Relaxed structures: Bi2Te2Se

In Bi2Te2Se, one Bi atom in 14 was replaced by Mg or As. All runs used one cell of 35 atoms, in which the atoms and the lattice relaxed.

Bi2Te2Se (R-3m), relaxed in r2SCAN+D4 (our DFT code):
{"group": "R-3m", "cell": {"a": 4.31, "c": 31.22}, "sites": [["Bi", "6c", 0, 0, 0.3927], ["Se", "3a", 0, 0, 0], ["Te", "6c", 0, 0, 0.2179]]}

Mg substituting for Bi in Bi2Te2Se (R-3m), 1 in 14, relaxed in r2SCAN+D3(BJ) (our DFT code):
{"group": "R3", "cell": {"a": 11.304, "c": 30.793}, "sites": [["Bi", "3a", 0, 0, 0.7488], ["Bi", "9b", 0.0481, 0.2419, 0.2041], ["Bi", "9b", 0.0482, 0.2375, 0.4167], ["Bi", "9b", 0.1435, 0.7135, 0.7499], ["Bi", "9b", 0.1437, 0.7201, 0.5377], ["Mg", "3a", 0, 0, 0.5295], ["Se", "3a", 0, 0, 0.1418], ["Se", "9b", 0.0454, 0.2384, 0.8092], ["Se", "9b", 0.1538, 0.7126, 0.1451], ["Te", "3a", 0, 0, 0.3581], ["Te", "3a", 0, 0, 0.927], ["Te", "9b", 0.0444, 0.2255, 0.5899], ["Te", "9b", 0.0457, 0.2367, 0.0262], ["Te", "9b", 0.1418, 0.714, 0.3587], ["Te", "9b", 0.142, 0.7135, 0.9275]]}

Mg substituting for Bi in Bi2Te2Se (R-3m), 1 in 14, relaxed in rVV10 (our DFT code):
{"group": "R3", "cell": {"a": 11.565, "c": 30.466}, "sites": [["Bi", "3a", 0, 0, 0.1094], ["Bi", "9b", 0.0471, 0.8102, 0.7755], ["Bi", "9b", 0.053, 0.8106, 0.9849], ["Bi", "9b", 0.1399, 0.4247, 0.3183], ["Bi", "9b", 0.1439, 0.4291, 0.1084], ["Mg", "3a", 0, 0, 0.3273], ["Se", "3a", 0, 0, 0.7151], ["Se", "9b", 0.0458, 0.8215, 0.3784], ["Se", "9b", 0.1422, 0.4278, 0.7145], ["Te", "3a", 0, 0, 0.5013], ["Te", "3a", 0, 0, 0.9273], ["Te", "9b", 0.0468, 0.8088, 0.1678], ["Te", "9b", 0.0477, 0.8086, 0.5937], ["Te", "9b", 0.1411, 0.4296, 0.5008], ["Te", "9b", 0.1538, 0.4428, 0.931]]}

Mg substituting for Bi in Bi2Te2Se (R-3m), 1 in 14, relaxed in r2SCAN+D4 (our DFT code):
{"group": "R3", "cell": {"a": 11.326, "c": 31.005}, "sites": [["Bi", "3a", 0, 0, 0.108], ["Bi", "9b", 0.047, 0.8104, 0.7736], ["Bi", "9b", 0.0534, 0.8103, 0.9864], ["Bi", "9b", 0.1394, 0.4246, 0.32], ["Bi", "9b", 0.1441, 0.4292, 0.1068], ["Mg", "3a", 0, 0, 0.328], ["Se", "3a", 0, 0, 0.7154], ["Se", "9b", 0.0458, 0.8203, 0.3788], ["Se", "9b", 0.14, 0.4282, 0.7147], ["Te", "3a", 0, 0, 0.4984], ["Te", "3a", 0, 0, 0.9308], ["Te", "9b", 0.0467, 0.8087, 0.5971], ["Te", "9b", 0.0473, 0.8085, 0.1644], ["Te", "9b", 0.1425, 0.43, 0.4969], ["Te", "9b", 0.1522, 0.4411, 0.9346]]}

Mg substituting for Bi in Bi2Te2Se (R-3m), 1 in 14, relaxed in HSE06+D3(BJ) (VASP):
{"group": "R3", "cell": {"a": 11.109, "c": 29.425}, "sites": [["Bi", "3a", 0, 0, 0.7472], ["Bi", "9b", 0.0482, 0.2378, 0.415], ["Bi", "9b", 0.0486, 0.2417, 0.2059], ["Bi", "9b", 0.1424, 0.7124, 0.7479], ["Bi", "9b", 0.1439, 0.7194, 0.5393], ["Mg", "3a", 0, 0, 0.5309], ["Se", "3a", 0, 0, 0.1421], ["Se", "9b", 0.0475, 0.2389, 0.8092], ["Se", "9b", 0.1539, 0.7128, 0.1456], ["Te", "3a", 0, 0, 0.3543], ["Te", "3a", 0, 0, 0.9315], ["Te", "9b", 0.0444, 0.2242, 0.5941], ["Te", "9b", 0.0445, 0.237, 0.0217], ["Te", "9b", 0.1421, 0.7145, 0.9318], ["Te", "9b", 0.1424, 0.714, 0.3542]]}

As substituting for Bi in Bi2Te2Se (R-3m), 1 in 14, relaxed in r2SCAN+D3(BJ) (our DFT code):
{"group": "R3", "cell": {"a": 11.333, "c": 30.979}, "sites": [["As", "3a", 0, 0, 0.9718], ["Bi", "3a", 0, 0, 0.1783], ["Bi", "9b", 0.0457, 0.2368, 0.8457], ["Bi", "9b", 0.0539, 0.2405, 0.6302], ["Bi", "9b", 0.1384, 0.7104, 0.1785], ["Bi", "9b", 0.1401, 0.7122, 0.9637], ["Se", "3a", 0, 0, 0.5724], ["Se", "9b", 0.0499, 0.2391, 0.2386], ["Se", "9b", 0.1418, 0.714, 0.5714], ["Te", "3a", 0, 0, 0.3544], ["Te", "3a", 0, 0, 0.7888], ["Te", "9b", 0.0439, 0.2197, 0.0188], ["Te", "9b", 0.0462, 0.2389, 0.4548], ["Te", "9b", 0.1432, 0.7158, 0.7887], ["Te", "9b", 0.1458, 0.7183, 0.3544]]}

As substituting for Bi in Bi2Te2Se (R-3m), 1 in 14, relaxed in rVV10 (our DFT code):
{"group": "R3", "cell": {"a": 11.569, "c": 30.696}, "sites": [["As", "3a", 0, 0, 0.686], ["Bi", "3a", 0, 0, 0.8912], ["Bi", "9b", 0.0463, 0.237, 0.5586], ["Bi", "9b", 0.0532, 0.2405, 0.3461], ["Bi", "9b", 0.1387, 0.7104, 0.8916], ["Bi", "9b", 0.1405, 0.7129, 0.6796], ["Se", "3a", 0, 0, 0.2864], ["Se", "9b", 0.0499, 0.2391, 0.9527], ["Se", "9b", 0.1436, 0.7137, 0.2861], ["Te", "3a", 0, 0, 0.0716], ["Te", "3a", 0, 0, 0.5001], ["Te", "9b", 0.044, 0.2204, 0.7356], ["Te", "9b", 0.0449, 0.2382, 0.1663], ["Te", "9b", 0.1427, 0.7155, 0.5001], ["Te", "9b", 0.1454, 0.7179, 0.0716]]}

As substituting for Bi in Bi2Te2Se (R-3m), 1 in 14, relaxed in r2SCAN+D4 (our DFT code):
{"group": "R3", "cell": {"a": 11.351, "c": 31.222}, "sites": [["As", "3a", 0, 0, 0.5432], ["Bi", "3a", 0, 0, 0.7501], ["Bi", "9b", 0.0456, 0.2368, 0.4174], ["Bi", "9b", 0.0541, 0.2405, 0.2013], ["Bi", "9b", 0.1382, 0.7104, 0.7503], ["Bi", "9b", 0.14, 0.712, 0.5347], ["Se", "3a", 0, 0, 0.1439], ["Se", "9b", 0.0498, 0.239, 0.8101], ["Se", "9b", 0.1412, 0.7142, 0.1427], ["Te", "3a", 0, 0, 0.361], ["Te", "3a", 0, 0, 0.925], ["Te", "9b", 0.0439, 0.2196, 0.5895], ["Te", "9b", 0.0467, 0.2391, 0.027], ["Te", "9b", 0.1433, 0.7159, 0.3609], ["Te", "9b", 0.1458, 0.7184, 0.925]]}

As substituting for Bi in Bi2Te2Se (R-3m), 1 in 14, relaxed in HSE06+D3(BJ) (VASP):
{"group": "R3", "cell": {"a": 11.134, "c": 29.538}, "sites": [["As", "3a", 0, 0, 0.6855], ["Bi", "3a", 0, 0, 0.8906], ["Bi", "9b", 0.0465, 0.2369, 0.5584], ["Bi", "9b", 0.0533, 0.2407, 0.3465], ["Bi", "9b", 0.1386, 0.7099, 0.8911], ["Bi", "9b", 0.1407, 0.7134, 0.68], ["Se", "3a", 0, 0, 0.2863], ["Se", "9b", 0.0502, 0.2395, 0.9526], ["Se", "9b", 0.1455, 0.7129, 0.2867], ["Te", "3a", 0, 0, 0.0732], ["Te", "3a", 0, 0, 0.4985], ["Te", "9b", 0.0434, 0.238, 0.1646], ["Te", "9b", 0.0437, 0.219, 0.7368], ["Te", "9b", 0.1424, 0.7157, 0.4985], ["Te", "9b", 0.1454, 0.7181, 0.0733]]}
